Relaxed structures: Cs3TaO4

Films of Cs3TaO4 with (100) faces were cut to different thicknesses. Each has the bulk's composition, and bare surfaces. Indices refer to the conventional cell of the ordered crystal (I-42m). The in-plane lattice was held at the bulk's, and all atoms relaxed.

Cs3TaO4 (I-42m), relaxed in r2SCAN+D3(BJ)-ATM:
{"group": "I-42m", "cell": {"a": 6.159, "c": 11.497}, "sites": [["Cs", "2a", 0, 0, 0], ["Cs", "4d", 0, 0.5, 0.25], ["O", "8i", 0.1749, 0.1749, 0.5927], ["Ta", "2b", 0, 0, 0.5]]}

The (100) surface of Cs3TaO4 (I-42m), 6.1 Å film, relaxed in HSE06:
16
Lattice="11.5777 0 0 0 6.2085 0 0 0 18.2141" pbc="T T F"
Cs 5.789 3.104 6.341
O 1.575 3.104 7.708
O 10.003 3.104 7.708
Cs 2.132 0 8.164
Cs 9.446 0 8.164
O 5.789 1.521 8.478
O 5.789 4.688 8.478
Ta 0 3.104 8.677
Ta 5.789 0 9.537
O 0 1.584 9.736
O 0 4.625 9.736
Cs 3.657 3.104 10.05
Cs 7.921 3.104 10.05
O 4.214 0 10.506
O 7.364 0 10.506
Cs 0 0 11.873

The (100) surface of Cs3TaO4 (I-42m), 6.1 Å film, relaxed in PBEsol:
16
Lattice="11.4575 0 0 0 6.1167 0 0 0 18.2141" pbc="T T F"
Cs 5.729 3.058 6.33
O 1.583 3.058 7.72
O 9.875 3.059 7.72
Cs 2.109 0 8.213
Cs 9.348 0 8.213
O 5.729 1.525 8.465
O 5.729 4.592 8.465
Ta 0 3.058 8.688
Ta 5.729 0 9.526
O 0 1.534 9.749
O 0 4.583 9.749
Cs 3.62 3.058 10.001
Cs 7.838 3.058 10.001
O 4.146 0 10.495
O 7.311 0 10.495
Cs 0 0 11.885

The (100) surface of Cs3TaO4 (I-42m), 6.1 Å film, relaxed in r2SCAN:
16
Lattice="11.5353 0 0 0 6.1869 0 0 0 18.2141" pbc="T T F"
Cs 5.768 3.093 6.36
O 1.584 3.093 7.663
O 9.952 3.093 7.663
Cs 2.154 0 8.157
Cs 9.381 0 8.157
O 5.768 1.522 8.523
O 5.768 4.665 8.523
Ta 0 3.093 8.628
Ta 5.768 0 9.586
O 0 1.572 9.691
O 0 4.615 9.691
Cs 3.613 3.093 10.057
Cs 7.922 3.093 10.057
O 4.184 0 10.552
O 7.351 0 10.552
Cs 0 0 11.854

The (100) surface of Cs3TaO4 (I-42m), 6.1 Å film, relaxed in r2SCAN+D3(BJ)-ATM:
16
Lattice="11.4956 0 0 0 6.1601 0 0 0 18.2141" pbc="T T F"
Cs 5.748 3.08 6.384
O 1.586 3.08 7.635
O 9.909 3.08 7.635
Cs 2.165 0 8.137
Cs 9.33 0 8.137
O 5.748 1.519 8.551
Ta 0 3.08 8.596
O 5.748 4.642 8.551
Ta 5.748 0 9.618
O 0 1.561 9.663
O 0 4.599 9.663
Cs 3.583 3.08 10.077
Cs 7.913 3.08 10.077
O 4.162 0 10.579
O 7.334 0 10.579
Cs 0 0 11.83

The (100) surface of Cs3TaO4 (I-42m), 9.2 Å film, relaxed in HSE06:
24
Lattice="11.5777 0 0 0 6.2085 0 0 0 21.2724" pbc="T T F"
O 10.294 2.258 6.555
O 1.284 3.951 6.555
Cs 2.412 0.143 6.94
Cs 9.166 6.066 6.94
Ta 0 3.104 7.568
Cs 5.789 3.104 7.986
O 0.884 1.86 8.642
O 10.693 4.348 8.642
O 6.848 1.082 9.556
O 4.73 5.127 9.556
Cs 0 0 10.636
Ta 5.789 0 10.636
Cs 2.629 3.104 10.636
Cs 8.948 3.104 10.636
O 4.73 1.082 11.716
O 6.848 5.127 11.716
O 10.693 1.86 12.63
O 0.884 4.348 12.63
Cs 5.789 3.104 13.286
Ta 0 3.104 13.704
Cs 9.166 0.143 14.333
Cs 2.412 6.066 14.333
O 1.284 2.258 14.718
O 10.294 3.951 14.718

The (100) surface of Cs3TaO4 (I-42m), 9.2 Å film, relaxed in PBEsol:
24
Lattice="11.4575 0 0 0 6.1167 0 0 0 21.2724" pbc="T T F"
O 10.17 2.21 6.595
O 1.287 3.906 6.595
Cs 2.438 0.133 7.049
Cs 9.019 5.984 7.049
Ta 0 3.058 7.611
Cs 5.729 3.058 7.992
O 0.895 1.816 8.688
O 10.562 4.3 8.688
O 6.796 1.079 9.552
O 4.662 5.038 9.552
Cs 0 0 10.636
Ta 5.729 0 10.636
Cs 2.61 3.058 10.636
Cs 8.848 3.058 10.636
O 4.662 1.079 11.721
O 6.796 5.038 11.721
O 10.562 1.816 12.584
O 0.895 4.3 12.584
Cs 5.729 3.058 13.281
Ta 0 3.058 13.662
Cs 9.019 0.133 14.224
Cs 2.438 5.984 14.224
O 1.287 2.21 14.678
O 10.17 3.906 14.678

The (100) surface of Cs3TaO4 (I-42m), 9.2 Å film, relaxed in r2SCAN:
24
Lattice="11.5353 0 0 0 6.1869 0 0 0 21.2724" pbc="T T F"
O 10.175 2.343 6.545
O 1.361 3.844 6.545
Cs 2.446 0.089 7.056
Cs 9.089 6.098 7.056
Ta 0 3.093 7.542
Cs 5.768 3.093 7.959
O 0.797 1.803 8.632
O 10.738 4.384 8.632
O 6.841 1.076 9.556
O 4.695 5.111 9.556
Cs 0 0 10.636
Ta 5.768 0 10.636
Cs 2.556 3.093 10.636
Cs 8.979 3.093 10.636
O 4.695 1.076 11.716
O 6.841 5.111 11.716
O 10.738 1.803 12.641
O 0.797 4.384 12.641
Cs 5.768 3.093 13.313
Ta 0 3.093 13.73
Cs 9.089 0.089 14.216
Cs 2.446 6.098 14.216
O 1.361 2.343 14.728
O 10.175 3.844 14.728

The (100) surface of Cs3TaO4 (I-42m), 9.2 Å film, relaxed in r2SCAN+D3(BJ)-ATM:
24
Lattice="11.4956 0 0 0 6.1601 0 0 0 21.2724" pbc="T T F"
O 10.132 2.33 6.553
O 1.364 3.83 6.553
Cs 2.465 0.088 7.085
Cs 9.03 6.072 7.085
Ta 0 3.08 7.547
Cs 5.748 3.08 7.947
O 0.799 1.793 8.638
O 10.696 4.367 8.638
O 6.821 1.073 9.554
O 4.675 5.087 9.554
Cs 0 0 10.636
Ta 5.748 0 10.636
Cs 2.551 3.08 10.636
Cs 8.945 3.08 10.636
O 4.675 1.073 11.718
O 6.821 5.087 11.718
O 10.696 1.793 12.635
O 0.799 4.367 12.635
Cs 5.748 3.08 13.326
Ta 0 3.08 13.725
Cs 9.03 0.088 14.188
Cs 2.465 6.072 14.188
O 1.364 2.33 14.72
O 10.132 3.83 14.72

The (100) surface of Cs3TaO4 (I-42m), 12.2 Å film, relaxed in HSE06:
32
Lattice="11.5777 0 0 0 6.2085 0 0 0 24.3308" pbc="T T F"
O 9.986 2.965 7.021
O 1.591 3.244 7.021
Cs 5.789 3.104 7.393
Cs 9.379 0.096 7.596
Cs 2.199 6.113 7.596
Ta 0 3.104 7.951
O 0.127 1.609 9.045
O 11.451 4.599 9.045
O 6.73 1.197 9.178
O 4.848 5.011 9.178
Ta 5.789 0 10.245
Cs 8.91 3.033 10.461
Cs 2.668 3.175 10.461
O 4.553 0.903 11.301
O 7.025 5.306 11.301
Cs 0 0 11.376
O 10.342 2.202 13.03
Cs 5.789 3.104 12.954
O 1.236 4.007 13.03
Cs 3.121 0.071 13.87
Cs 8.457 6.137 13.87
Ta 0 3.104 14.086
O 0.941 1.907 15.152
O 10.637 4.301 15.152
O 5.916 1.495 15.285
O 5.662 4.714 15.285
Ta 5.789 0 16.38
Cs 3.59 3.009 16.735
Cs 7.988 3.2 16.735
Cs 0 0 16.938
O 4.197 0.14 17.31
O 7.38 6.069 17.31

The (100) surface of Cs3TaO4 (I-42m), 12.2 Å film, relaxed in PBEsol:
32
Lattice="11.4575 0 0 0 6.1167 0 0 0 24.3308" pbc="T T F"
O 9.854 2.933 7.13
O 1.604 3.184 7.13
Cs 5.729 3.058 7.396
Cs 9.275 0.088 7.746
Cs 2.182 6.028 7.746
Ta 0 3.058 8.054
O 6.65 1.219 9.197
O 0.113 1.559 9.151
O 11.345 4.558 9.151
O 4.807 4.897 9.197
Ta 5.729 0 10.264
Cs 8.812 2.986 10.477
Cs 2.645 3.131 10.477
O 4.461 0.873 11.318
O 6.996 5.244 11.318
Cs 0 0 11.469
Cs 5.729 3.058 12.862
O 10.19 2.186 13.013
O 1.268 3.931 13.013
Cs 3.084 0.072 13.854
Cs 8.374 6.045 13.854
Ta 0 3.058 14.067
O 0.922 1.839 15.134
O 10.536 4.278 15.134
O 5.841 1.5 15.18
O 5.616 4.617 15.18
Ta 5.729 0 16.277
Cs 3.546 2.97 16.585
Cs 7.911 3.147 16.585
Cs 0 0 16.935
O 4.125 0.126 17.201
O 7.333 5.991 17.201

The (100) surface of Cs3TaO4 (I-42m), 12.2 Å film, relaxed in r2SCAN:
32
Lattice="11.5353 0 0 0 6.1869 0 0 0 24.3308" pbc="T T F"
O 9.928 3.019 7.099
O 1.607 3.168 7.099
Cs 5.768 3.093 7.32
Cs 9.325 0.069 7.713
Cs 2.21 6.117 7.713
Ta 0 3.093 8.021
O 0.069 1.593 9.118
O 11.467 4.594 9.118
O 6.668 1.232 9.169
O 4.868 4.955 9.169
Ta 5.768 0 10.236
Cs 8.864 3.01 10.458
Cs 2.671 3.176 10.458
O 4.487 0.853 11.289
O 7.048 5.334 11.289
Cs 0 0 11.467
Cs 5.768 3.093 12.864
O 10.255 2.241 13.042
O 1.28 3.946 13.042
Cs 3.097 0.083 13.873
Cs 8.439 6.104 13.873
Ta 0 3.093 14.095
O 5.836 1.5 15.213
O 0.9 1.861 15.161
O 10.635 4.326 15.161
O 5.699 4.687 15.213
Ta 5.768 0 16.31
Cs 3.557 3.024 16.618
Cs 7.978 3.163 16.618
Cs 0 0 17.011
O 4.161 0.074 17.232
O 7.375 6.113 17.232

The (100) surface of Cs3TaO4 (I-42m), 12.2 Å film, relaxed in r2SCAN+D3(BJ)-ATM:
32
Lattice="11.4956 0 0 0 6.1601 0 0 0 24.3308" pbc="T T F"
O 9.886 3.012 7.121
O 1.609 3.148 7.121
Cs 5.748 3.08 7.303
Cs 9.279 0.063 7.744
Cs 2.217 6.097 7.744
Ta 0 3.08 8.04
O 0.064 1.582 9.139
O 11.432 4.578 9.139
O 6.632 1.242 9.173
O 4.864 4.918 9.173
Ta 5.748 0 10.239
Cs 8.828 2.998 10.464
Cs 2.668 3.162 10.464
O 4.455 0.835 11.291
O 7.041 5.325 11.291
Cs 0 0 11.485
Cs 5.748 3.08 12.846
O 10.202 2.245 13.04
O 1.293 3.915 13.04
Cs 3.08 0.082 13.866
Cs 8.416 6.078 13.866
Ta 0 3.08 14.092
O 5.812 1.498 15.192
O 0.884 1.838 15.158
O 10.612 4.323 15.158
O 5.684 4.662 15.192
Ta 5.748 0 16.291
Cs 3.531 3.017 16.587
Cs 7.964 3.143 16.587
Cs 0 0 17.028
O 4.138 0.068 17.21
O 7.357 6.093 17.21

The (100) surface of Cs3TaO4 (I-42m), 15.3 Å film, relaxed in HSE06:
40
Lattice="11.5777 0 0 0 6.2085 0 0 0 27.3892" pbc="T T F"
O 10.002 2.855 6.692
O 1.575 3.353 6.692
Cs 9.375 0.096 7.285
Cs 2.203 6.112 7.285
Ta 0 3.104 7.627
Cs 5.789 3.104 7.725
O 0.242 1.618 8.712
O 11.336 4.591 8.712
O 6.89 1.038 9.355
O 4.687 5.17 9.355
Ta 5.789 0 10.44
Cs 2.667 3.121 10.365
Cs 8.911 3.088 10.365
Cs 0 0 10.968
O 4.749 1.106 11.514
O 6.829 5.102 11.514
O 10.46 2.056 12.649
O 1.117 4.153 12.649
Cs 3.035 0 13.695
Cs 8.542 0 13.695
Ta 0 3.104 13.695
Cs 5.789 3.104 13.695
O 1.117 2.056 14.74
O 10.46 4.153 14.74
O 6.829 1.106 15.875
O 4.749 5.102 15.875
Cs 0 0 16.421
Ta 5.789 0 16.949
Cs 2.667 3.088 17.024
Cs 8.911 3.121 17.024
O 4.687 1.038 18.035
O 6.89 5.17 18.035
O 11.336 1.618 18.678
O 0.242 4.591 18.678
Cs 5.789 3.104 19.664
Ta 0 3.104 19.762
Cs 2.203 0.096 20.104
Cs 9.375 6.112 20.104
O 1.575 2.855 20.697
O 10.002 3.353 20.697

The (100) surface of Cs3TaO4 (I-42m), 15.3 Å film, relaxed in PBEsol:
40
Lattice="11.4575 0 0 0 6.1167 0 0 0 27.3892" pbc="T T F"
O 9.863 2.85 6.789
O 1.594 3.266 6.789
Cs 9.275 0.097 7.422
Cs 2.183 6.02 7.422
Ta 0 3.058 7.714
Cs 5.729 3.058 7.803
O 0.197 1.564 8.804
O 11.26 4.553 8.804
O 6.855 1.02 9.394
O 4.603 5.097 9.394
Cs 8.833 3.047 10.385
Cs 2.625 3.07 10.385
Ta 5.729 0 10.482
Cs 0 0 11.047
O 4.701 1.126 11.558
O 6.756 4.991 11.558
O 10.326 2.014 12.651
O 1.131 4.102 12.651
Cs 3.025 0 13.695
Cs 8.432 0 13.695
Ta 0 3.058 13.695
Cs 5.729 3.058 13.695
O 1.131 2.014 14.738
O 10.326 4.102 14.738
O 6.756 1.126 15.831
O 4.701 4.991 15.831
Cs 0 0 16.342
Ta 5.729 0 16.907
Cs 2.625 3.047 17.004
Cs 8.833 3.07 17.004
O 4.603 1.02 17.995
O 6.855 5.097 17.995
O 11.26 1.564 18.585
O 0.197 4.553 18.585
Cs 5.729 3.058 19.586
Ta 0 3.058 19.675
Cs 2.183 0.097 19.967
Cs 9.275 6.02 19.967
O 1.594 2.85 20.6
O 9.863 3.266 20.6

The (100) surface of Cs3TaO4 (I-42m), 15.3 Å film, relaxed in r2SCAN:
40
Lattice="11.5353 0 0 0 6.1869 0 0 0 27.3892" pbc="T T F"
O 9.932 2.949 6.745
O 1.604 3.238 6.745
Cs 9.335 0.086 7.365
Cs 2.2 6.101 7.365
Ta 0 3.093 7.664
Cs 5.768 3.093 7.742
O 0.139 1.596 8.755
O 11.397 4.591 8.755
O 6.911 0.997 9.347
O 4.625 5.19 9.347
Cs 2.638 3.11 10.345
Cs 8.897 3.077 10.345
Ta 5.768 0 10.436
Cs 0 0 11.028
O 4.761 1.142 11.511
O 6.774 5.045 11.511
O 10.406 2.048 12.654
O 1.13 4.139 12.654
Cs 3.064 0 13.695
Cs 8.471 0 13.695
Ta 0 3.093 13.695
Cs 5.768 3.093 13.695
O 1.13 2.048 14.735
O 10.406 4.139 14.735
O 6.774 1.142 15.878
O 4.761 5.045 15.878
Cs 0 0 16.361
Ta 5.768 0 16.954
Cs 2.638 3.077 17.044
Cs 8.897 3.11 17.044
O 4.625 0.997 18.042
O 6.911 5.19 18.042
O 11.397 1.596 18.635
O 0.139 4.591 18.635
Cs 5.768 3.093 19.648
Ta 0 3.093 19.725
Cs 2.2 0.086 20.024
Cs 9.335 6.101 20.024
O 1.604 2.949 20.644
O 9.932 3.238 20.644

The (100) surface of Cs3TaO4 (I-42m), 15.3 Å film, relaxed in r2SCAN+D3(BJ)-ATM:
40
Lattice="11.4956 0 0 0 6.1601 0 0 0 27.3892" pbc="T T F"
O 9.889 2.946 6.763
O 1.607 3.214 6.763
Cs 9.291 0.079 7.386
Cs 2.204 6.081 7.386
Ta 0 3.08 7.679
Cs 5.748 3.08 7.746
O 0.131 1.585 8.771
O 11.364 4.575 8.771
O 6.895 0.991 9.355
O 4.6 5.169 9.355
Ta 5.748 0 10.445
Cs 2.631 3.09 10.355
Cs 8.865 3.07 10.355
Cs 0 0 11.041
O 4.747 1.146 11.52
O 6.748 5.014 11.52
O 10.363 2.037 12.656
O 1.132 4.123 12.656
Cs 3.058 0 13.695
Cs 8.437 0 13.695
Ta 0 3.08 13.695
Cs 5.748 3.08 13.695
O 1.132 2.037 14.733
O 10.363 4.123 14.733
O 6.748 1.146 15.869
O 4.747 5.014 15.869
Cs 0 0 16.348
Ta 5.748 0 16.945
Cs 2.631 3.07 17.035
Cs 8.865 3.09 17.035
O 4.6 0.991 18.034
O 6.895 5.169 18.034
O 11.364 1.585 18.619
O 0.131 4.575 18.619
Cs 5.748 3.08 19.643
Ta 0 3.08 19.71
Cs 2.204 0.079 20.003
Cs 9.291 6.081 20.003
O 1.607 2.946 20.626
O 9.889 3.214 20.626
